Hg4SeSTe2 (I-4)

This crystal was derived from Cd2SeTe (I-42d) by replacing 50% of the Se by S in an ordered pattern, then replacing Cd by Hg.

How was it computed?
VASP relaxed the cell in r2SCAN, with PBE PAW potentials (S, Se, Te, Hg), a 500 eV cutoff, Gaussian smearing of 0.1 eV. A copy was also relaxed with PBEsol (VASP) and the machine-learned potential SevenNet-l3i5.

Computing times, on virtual CPUs of a shared Intel Xeon server
Method | k-points | One run
r2SCAN (VASP) | 8×8×8 | 3.7 min on 16 CPUs
PBEsol (VASP) | 8×8×8 | 3.5 min on 2 CPUs
HSE06 (VASP) | 5×5×5 | 70 min on 16 CPUs
SevenNet-l3i5 | n/a | under 1 s on 1 CPU
One run is the wall time to compute the 8-atom cell from scratch, at fixed geometry with those k-points, plus any analysis of its bands, orbitals and charges, which differs between methods.

The formation energy's elemental references include the S8 molecule.

Where are the atoms?
The crystal is tetragonal (I-4). Its primitive cell in extended XYZ format, in Å:
8
Lattice="-3.1595 3.1595 6.312 3.1595 -3.1595 6.312 3.1595 3.1595 -6.312" pbc="T T T"
S 3.159 0 3.156
Se 0 0 6.312
Hg 1.626 1.416 4.698
Hg 4.576 1.533 1.614
Hg 1.533 1.743 -1.614
Hg -1.416 1.626 7.926
Te 0 3.159 3.156
Te 0 0 0

Hg has 1 S at 2.59, 1 Se at 2.69 and 2 Te at 2.83 to 2.84 Å.

What does the calculation predict?
Formation energy (eV/atom): r2SCAN gives −0.195, PBEsol gives −0.157, SevenNet-l3i5 gives −0.154
Volume per atom (Å³): r2SCAN gives 31.50, PBEsol gives 30.69, SevenNet-l3i5 gives 32.71
Bulk modulus (GPa): SevenNet-l3i5 gives 39

It has no band gap in r2SCAN.

What is known of its stability?
At 0 K, SevenNet-l3i5 finds a vibration that is very soft or unstable.